Relaxed structures: TaNbCo6

In TaNbCo6, every Nb atom was replaced by Ti or V. Each began in the structure of TaNbCo6, and the atoms and the lattice relaxed within its symmetry.

TaNbCo6 (Pmm2), spin-polarized, relaxed in PBEsol:
{"group": "Pmm2", "cell": {"a": 4.071, "b": 5.097, "c": 4.504}, "sites": [["Co", "1b", 0, 0.5, 0.9557], ["Co", "1c", 0.5, 0, 0.3457], ["Co", "2g", 0, 0.2458, 0.4941], ["Co", "2h", 0.5, 0.2546, 0.8066], ["Nb", "1d", 0.5, 0.5, 0.302], ["Ta", "1a", 0, 0, 0.9994]]}

TaNbCo6 (Pmm2), spin-polarized, relaxed in HSE06:
{"group": "Pmm2", "cell": {"a": 4.294, "b": 4.988, "c": 4.837}, "sites": [["Co", "1b", 0, 0.5, 0.9682], ["Co", "1c", 0.5, 0, 0.3332], ["Co", "2g", 0, 0.2576, 0.5089], ["Co", "2h", 0.5, 0.24, 0.7924], ["Nb", "1d", 0.5, 0.5, 0.2645], ["Ta", "1a", 0, 0, 0.0357]]}

TaVCo6 (Pmm2), spin-polarized, relaxed in PBEsol:
{"group": "Pmm2", "cell": {"a": 4.011, "b": 5.046, "c": 4.402}, "sites": [["Co", "1b", 0, 0.5, 0.9749], ["Co", "1c", 0.5, 0, 0.3472], ["Co", "2g", 0, 0.2566, 0.4856], ["Co", "2h", 0.5, 0.2635, 0.8077], ["Ta", "1a", 0, 0, 0.9907], ["V", "1d", 0.5, 0.5, 0.3049]]}
